Relaxed structures: Ba3CaMg2

One point defect at a time was put into Ba3CaMg2: Mg vacancy; Ca vacancy; Ba vacancy (8-fold site). The perfect cell has 24 atoms. Its lattice was held, and the atoms relaxed.

A neutral Mg vacancy in Ba3CaMg2 (P4/mmm), 24-atom cell, relaxed in r2SCAN:
{"group": "I4mm", "cell": {"a": 8.718, "c": 29.23}, "sites": [["Ba", "8c", 0.2486, 0.2486, 0.9002], ["Ba", "8c", 0.2488, 0.2488, 0.7499], ["Ba", "8c", 0.2496, 0.2496, 0.0999], ["Ca", "2a", 0, 0, 0.502], ["Ca", "2a", 0, 0, 0.9998], ["Ca", "4b", 0, 0.5, 0.4994], ["Mg", "2a", 0, 0, 0.1701], ["Mg", "2a", 0, 0, 0.6735], ["Mg", "2a", 0, 0, 0.8275], ["Mg", "4b", 0, 0.5, 0.174], ["Mg", "4b", 0, 0.5, 0.3263]]}

A neutral Mg vacancy in Ba3CaMg2 (P4/mmm), 24-atom cell, relaxed in PBEsol:
{"group": "I4mm", "cell": {"a": 8.525, "c": 28.329}, "sites": [["Ba", "8c", 0.2489, 0.2489, 0.9013], ["Ba", "8c", 0.2497, 0.2497, 0.7503], ["Ba", "8c", 0.2499, 0.2499, 0.0986], ["Ca", "2a", 0, 0, 0.5019], ["Ca", "2a", 0, 0, 0.9998], ["Ca", "4b", 0, 0.5, 0.4995], ["Mg", "2a", 0, 0, 0.1694], ["Mg", "2a", 0, 0, 0.6736], ["Mg", "2a", 0, 0, 0.8275], ["Mg", "4b", 0, 0.5, 0.1736], ["Mg", "4b", 0, 0.5, 0.3268]]}

A neutral Ca vacancy in Ba3CaMg2 (P4/mmm), 24-atom cell, relaxed in r2SCAN:
{"group": "I4/mmm", "cell": {"a": 8.718, "c": 29.23}, "sites": [["Ba", "8f", 0.25, 0.25, 0.25], ["Ba", "16m", 0.2492, 0.2492, 0.402], ["Ca", "2a", 0, 0, 0], ["Ca", "4c", 0, 0.5, 0], ["Mg", "4e", 0, 0, 0.1719], ["Mg", "4e", 0, 0, 0.3252], ["Mg", "8g", 0, 0.5, 0.1711]]}

A neutral Ca vacancy in Ba3CaMg2 (P4/mmm), 24-atom cell, relaxed in PBEsol:
{"group": "I4/mmm", "cell": {"a": 8.525, "c": 28.329}, "sites": [["Ba", "8f", 0.25, 0.25, 0.25], ["Ba", "16m", 0.2481, 0.2481, 0.4039], ["Ca", "2a", 0, 0, 0], ["Ca", "4c", 0, 0.5, 0], ["Mg", "4e", 0, 0, 0.1708], ["Mg", "4e", 0, 0, 0.3253], ["Mg", "8g", 0, 0.5, 0.1705]]}

A neutral Ba vacancy (8-fold site) in Ba3CaMg2 (P4/mmm), 24-atom cell, relaxed in r2SCAN:
{"group": "I4/mmm", "cell": {"a": 8.718, "c": 29.23}, "sites": [["Ba", "2b", 0, 0, 0.5], ["Ba", "4c", 0, 0.5, 0], ["Ba", "4e", 0, 0, 0.1562], ["Ba", "4e", 0, 0, 0.3606], ["Ba", "8g", 0, 0.5, 0.1445], ["Ca", "8f", 0.25, 0.25, 0.25], ["Mg", "16m", 0.2023, 0.2023, 0.0648]]}

A neutral Ba vacancy (8-fold site) in Ba3CaMg2 (P4/mmm), 24-atom cell, relaxed in PBEsol:
{"group": "I4/mmm", "cell": {"a": 8.525, "c": 28.329}, "sites": [["Ba", "2b", 0, 0, 0.5], ["Ba", "4c", 0, 0.5, 0], ["Ba", "4e", 0, 0, 0.1579], ["Ba", "4e", 0, 0, 0.3596], ["Ba", "8g", 0, 0.5, 0.1463], ["Ca", "8f", 0.25, 0.25, 0.25], ["Mg", "16m", 0.2059, 0.2059, 0.0661]]}
